Computed properties of HfPt2S5Te (Cm)

This crystal was derived from HfPt2Se5Te (Cm; itself made from PtSe2 by substitution) by replacing Se by S.

The geometry is from r2SCAN+D3(BJ) (VASP, 450 eV cutoff) under symmetry constraints. Values from PBE+D3(BJ) (VASP) follow a separate relaxation.

Computing times, on virtual CPUs of a shared server
Method | k-points | One run
r2SCAN+D3(BJ) (VASP) | 9×6×9 | not given
r2SCAN+D3(BJ) (GPAW) | 9×6×9 | 13 min on 8 CPUs
PBE+D3(BJ) (VASP) | 9×6×9 | not given
One run is the wall time to compute the 9-atom cell from scratch, at fixed geometry with those k-points, plus any analysis of its bands, orbitals and charges, which differs between methods.

The density of states is a broadened average over interpolated bands, and can be 20% or more from the value at the Fermi level itself. The orbitals' densities at the program's own Fermi level add up to more than the r2SCAN+D3(BJ) density of states. Two such values in three are over 10% too low, and some by half. The formation energy's elemental references include the S8 molecule.

The crystal is monoclinic (Cm). Its primitive cell in JSON:
{"lattice_angstrom": [[0.0, 3.6025, 0.0], [0.1097, 0.0, 5.8778], [9.1236, -1.8013, 0.1843]], "species": ["S", "S", "S", "S", "S", "Te", "Hf", "Pt", "Pt"], "fractional": [[0.8947, 0.7142, 0.7894], [0.4506, 0.2302, 0.9012], [0.2184, 0.8061, 0.4367], [0.5552, 0.7773, 0.1104], [0.1005, 0.2108, 0.201], [0.7736, 0.2909, 0.5472], [0.3491, 0.9696, 0.6982], [0.9965, 0.9859, 0.993], [0.6614, 0.0151, 0.3229]]}

Property | r2SCAN+D3(BJ) | PBE+D3(BJ)
Formation energy (eV/atom) | −0.802 | −0.711
Volume per atom (Å³) | 21.46 | 20.64
Density of states within 0.4 eV of E_F (states/eV per atom) | 0.16 | 0.19

It has no band gap in r2SCAN+D3(BJ), and the states at the Fermi level are mainly Pt d, S p and Te p.